Relaxed structures: Ta2VO6

In Ta2VO6, one V atom in 4 was replaced by Ti, Mo or Sb. All runs used one cell of 36 atoms, in which the atoms and the lattice relaxed.

Ta2VO6 (P42/mnm), spin-polarized, not the ground state, relaxed in r2SCANh:
{"group": "P4_2/mnm", "cell": {"a": 4.766, "c": 9.124}, "sites": [["O", "4g", 0.1869, 0.1869, 0.5], ["O", "8j", 0.2049, 0.2049, 0.1766], ["Ta", "4e", 0, 0, 0.3306], ["V", "2a", 0, 0, 0]]}

Ti substituting for V in Ta2VO6 (P42/mnm), 1 in 4, spin-polarized, not the ground state, relaxed in r2SCAN:
{"group": "Immm", "cell": {"a": 6.751, "b": 6.757, "c": 18.223}, "sites": [["O", "4e", 0.1904, 0.5, 0.5], ["O", "4f", 0.1888, 0.5, 0], ["O", "8l", 0, 0.1888, 0.2501], ["O", "8l", 0, 0.2031, 0.0865], ["O", "8l", 0, 0.2047, 0.4128], ["O", "8m", 0.2039, 0.5, 0.1626], ["O", "8m", 0.2041, 0.5, 0.3375], ["Ta", "4i", 0, 0, 0.1656], ["Ta", "4i", 0, 0, 0.3349], ["Ta", "4j", 0, 0.5, 0.0847], ["Ta", "4j", 0, 0.5, 0.4141], ["Ti", "2a", 0, 0, 0], ["V", "2c", 0, 0, 0.5], ["V", "4j", 0, 0.5, 0.2499]]}

Ti substituting for V in Ta2VO6 (P42/mnm), 1 in 4, spin-polarized, not the ground state, relaxed in PBEsol:
{"group": "Immm", "cell": {"a": 6.745, "b": 6.748, "c": 17.863}, "sites": [["O", "4e", 0.1979, 0.5, 0.5], ["O", "4f", 0.1943, 0.5, 0], ["O", "8l", 0, 0.1965, 0.2507], ["O", "8l", 0, 0.2033, 0.0839], ["O", "8l", 0, 0.2045, 0.4157], ["O", "8m", 0.2033, 0.5, 0.1653], ["O", "8m", 0.2044, 0.5, 0.3346], ["Ta", "4i", 0, 0, 0.1658], ["Ta", "4i", 0, 0, 0.3348], ["Ta", "4j", 0, 0.5, 0.0852], ["Ta", "4j", 0, 0.5, 0.4141], ["Ti", "2a", 0, 0, 0], ["V", "2c", 0, 0, 0.5], ["V", "4j", 0, 0.5, 0.2504]]}

Mo substituting for V in Ta2VO6 (P42/mnm), 1 in 4, spin-polarized, not the ground state, relaxed in r2SCAN:
{"group": "Immm", "cell": {"a": 6.78, "b": 6.833, "c": 18.054}, "sites": [["Mo", "2a", 0, 0, 0], ["O", "4e", 0.1887, 0.5, 0.5], ["O", "4f", 0.1893, 0.5, 0], ["O", "8l", 0, 0.188, 0.2498], ["O", "8l", 0, 0.2063, 0.4123], ["O", "8l", 0, 0.2111, 0.0871], ["O", "8m", 0.2046, 0.5, 0.1627], ["O", "8m", 0.2057, 0.5, 0.3373], ["Ta", "4i", 0, 0, 0.1626], ["Ta", "4i", 0, 0, 0.3338], ["Ta", "4j", 0, 0.5, 0.0849], ["Ta", "4j", 0, 0.5, 0.4133], ["V", "2c", 0, 0, 0.5], ["V", "4j", 0, 0.5, 0.2498]]}

Mo substituting for V in Ta2VO6 (P42/mnm), 1 in 4, spin-polarized, not the ground state, relaxed in PBEsol (doubtful):
{"group": "Immm", "cell": {"a": 6.771, "b": 6.825, "c": 17.716}, "sites": [["Mo", "2a", 0, 0, 0], ["O", "4e", 0.1957, 0.5, 0.5], ["O", "4f", 0.194, 0.5, 0], ["O", "8l", 0, 0.1937, 0.2497], ["O", "8l", 0, 0.2044, 0.4147], ["O", "8l", 0, 0.2118, 0.0843], ["O", "8m", 0.2034, 0.5, 0.166], ["O", "8m", 0.2055, 0.5, 0.3344], ["Ta", "4i", 0, 0, 0.1609], ["Ta", "4i", 0, 0, 0.3333], ["Ta", "4j", 0, 0.5, 0.086], ["Ta", "4j", 0, 0.5, 0.4138], ["V", "2c", 0, 0, 0.5], ["V", "4j", 0, 0.5, 0.251]]}

Mo substituting for V in Ta2VO6 (P42/mnm), 1 in 4, spin-polarized, not the ground state, relaxed in r2SCANh:
{"group": "Immm", "cell": {"a": 6.767, "b": 6.821, "c": 18.088}, "sites": [["Mo", "2a", 0, 0, 0], ["O", "4e", 0.1873, 0.5, 0.5], ["O", "4f", 0.1877, 0.5, 0], ["O", "8l", 0, 0.1862, 0.2496], ["O", "8l", 0, 0.2069, 0.4114], ["O", "8l", 0, 0.2113, 0.0876], ["O", "8m", 0.2053, 0.5, 0.1618], ["O", "8m", 0.2061, 0.5, 0.3383], ["Ta", "4i", 0, 0, 0.1625], ["Ta", "4i", 0, 0, 0.3336], ["Ta", "4j", 0, 0.5, 0.0847], ["Ta", "4j", 0, 0.5, 0.4135], ["V", "2c", 0, 0, 0.5], ["V", "4j", 0, 0.5, 0.2496]]}

Mo substituting for V in Ta2VO6 (P42/mnm), 1 in 4, spin-polarized, not the ground state, relaxed in HSE06:
{"group": "Immm", "cell": {"a": 6.781, "b": 6.838, "c": 18.088}, "sites": [["Mo", "2a", 0, 0, 0], ["O", "4e", 0.1869, 0.5, 0.5], ["O", "4f", 0.1868, 0.5, 0], ["O", "8l", 0, 0.1848, 0.2492], ["O", "8l", 0, 0.2071, 0.4108], ["O", "8l", 0, 0.2115, 0.0875], ["O", "8m", 0.2054, 0.5, 0.1615], ["O", "8m", 0.2063, 0.5, 0.3387], ["Ta", "4i", 0, 0, 0.1619], ["Ta", "4i", 0, 0, 0.3335], ["Ta", "4j", 0, 0.5, 0.0848], ["Ta", "4j", 0, 0.5, 0.4135], ["V", "2c", 0, 0, 0.5], ["V", "4j", 0, 0.5, 0.2496]]}

Sb substituting for V in Ta2VO6 (P42/mnm), 1 in 4, spin-polarized, not the ground state, relaxed in r2SCAN:
{"group": "Immm", "cell": {"a": 6.777, "b": 6.797, "c": 18.539}, "sites": [["O", "4g", 0, 0.3208, 0], ["O", "4h", 0, 0.3157, 0.5], ["O", "8l", 0, 0.2956, 0.1623], ["O", "8l", 0, 0.296, 0.338], ["O", "8m", 0.1886, 0, 0.254], ["O", "8m", 0.204, 0, 0.4137], ["O", "8m", 0.2045, 0, 0.0955], ["Sb", "2a", 0, 0, 0], ["Ta", "4i", 0, 0, 0.1734], ["Ta", "4i", 0, 0, 0.3388], ["Ta", "4j", 0, 0.5, 0.0876], ["Ta", "4j", 0, 0.5, 0.4138], ["V", "2c", 0, 0, 0.5], ["V", "4j", 0, 0.5, 0.25]]}

Sb substituting for V in Ta2VO6 (P42/mnm), 1 in 4, spin-polarized, not the ground state, relaxed in PBEsol:
{"group": "Immm", "cell": {"a": 6.765, "b": 6.785, "c": 18.238}, "sites": [["O", "4g", 0, 0.3195, 0], ["O", "4h", 0, 0.3122, 0.5], ["O", "8l", 0, 0.2956, 0.1647], ["O", "8l", 0, 0.2957, 0.3347], ["O", "8m", 0.1978, 0, 0.255], ["O", "8m", 0.205, 0, 0.4174], ["O", "8m", 0.206, 0, 0.096], ["Sb", "2a", 0, 0, 0], ["Ta", "4i", 0, 0, 0.1763], ["Ta", "4i", 0, 0, 0.3397], ["Ta", "4j", 0, 0.5, 0.0881], ["Ta", "4j", 0, 0.5, 0.4131], ["V", "2c", 0, 0, 0.5], ["V", "4j", 0, 0.5, 0.2499]]}

Sb substituting for V in Ta2VO6 (P42/mnm), 1 in 4, spin-polarized, not the ground state, relaxed in r2SCAN+rVV10:
{"group": "Immm", "cell": {"a": 6.755, "b": 6.776, "c": 18.507}, "sites": [["O", "4g", 0, 0.3203, 0], ["O", "4h", 0, 0.3149, 0.5], ["O", "8l", 0, 0.2957, 0.1625], ["O", "8l", 0, 0.2961, 0.3377], ["O", "8m", 0.1895, 0, 0.2542], ["O", "8m", 0.2039, 0, 0.4141], ["O", "8m", 0.2044, 0, 0.0954], ["Sb", "2a", 0, 0, 0], ["Ta", "4i", 0, 0, 0.1736], ["Ta", "4i", 0, 0, 0.3389], ["Ta", "4j", 0, 0.5, 0.0876], ["Ta", "4j", 0, 0.5, 0.4138], ["V", "2c", 0, 0, 0.5], ["V", "4j", 0, 0.5, 0.25]]}

Sb substituting for V in Ta2VO6 (P42/mnm), 1 in 4, spin-polarized, not the ground state, relaxed in r2SCANh:
{"group": "Immm", "cell": {"a": 6.766, "b": 6.785, "c": 18.556}, "sites": [["O", "4g", 0, 0.3212, 0], ["O", "4h", 0, 0.3168, 0.5], ["O", "8l", 0, 0.2954, 0.1615], ["O", "8l", 0, 0.2955, 0.3389], ["O", "8m", 0.187, 0, 0.2537], ["O", "8m", 0.2044, 0, 0.4128], ["O", "8m", 0.2045, 0, 0.0954], ["Sb", "2a", 0, 0, 0], ["Ta", "4i", 0, 0, 0.173], ["Ta", "4i", 0, 0, 0.3385], ["Ta", "4j", 0, 0.5, 0.0875], ["Ta", "4j", 0, 0.5, 0.414], ["V", "2c", 0, 0, 0.5], ["V", "4j", 0, 0.5, 0.2501]]}
